K2BeGeCl6 (R3)

The starting structure is a calculated one from the Alexandria database (agm004947438).

Method
Structure relaxed by HSE06 in our DFT code. Relaxed separately: r2SCAN (our DFT code), r2SCAN+SOC (our DFT code) and the machine-learned potential PET-OMat-S.

Computing times, on virtual CPUs of a shared AMD EPYC server
Method | k-points | One run
HSE06 (our DFT code) | 5×5×5 | 57 s on 6 CPUs
r2SCAN (our DFT code) | 5×5×5 | 74 s on 1 CPU
r2SCAN+SOC (our DFT code) | 5×5×5 | 79 s on 2 CPUs
MS-B86bl (VASP) | 5×5×5 | not given
DD-r2SCANH (our DFT code) | 3×3×3 | 90 s on 2 CPUs
PET-OMat-S | n/a | under 1 s on 1 CPU
One run is the wall time to compute the 10-atom cell from scratch, at fixed geometry with those k-points, plus any analysis of its bands, orbitals and charges, which differs between methods. One run of DD-r2SCANH (our DFT code) leaves out the run for its permittivity.

Structure
The crystal is trigonal (R3). Its primitive cell in extended XYZ format, in Å:
10
Lattice="3.5475 2.0481 7.5604 -3.5475 2.0481 7.5604 0 -4.0963 7.5604" pbc="T T T"
Be 0 0 17.238
Cl -2.332 0.442 13.539
Cl 1.548 1.799 13.539
Cl 0.784 -2.24 13.539
Cl -1.074 2.504 9.708
Cl 2.705 -0.322 9.708
Cl -1.631 -2.182 9.708
K 0 0 0.045
K 0 0 11.411
Ge 0 0 4.787

K has 6 Cl at 3.19 to 3.28 Å; Be has 3 Cl at 1.92 Å; Ge has 3 Cl at 2.34 Å.

Properties
Property | HSE06 | r2SCAN | r2SCAN+SOC | PET-OMat-S
Band gap (eV) | 5.37 | 4.62 | 4.62 | n/a
Formation energy (eV/atom) | −1.569 | −1.668 | −1.668 | −1.647
Volume per atom (Å³) | 32.96 | 31.12 | 31.12 | 33.33
Bulk modulus (GPa) | n/a | n/a | n/a | 8
Harmonic-mean electron mass (m_e) | n/a | 1.089 | 1.134 | n/a
Harmonic-mean hole mass (m_e) | n/a | 5.72 | 5.88 | n/a

The hybrid DD-r2SCANH in our DFT code disagrees on the band gap, giving 7.48 eV. MS-B86bl in the program VASP disagrees on the volume per atom, giving 36.99 Å³.

Stability
At 0 K, HSE06 finds no imaginary vibration at the zone centre.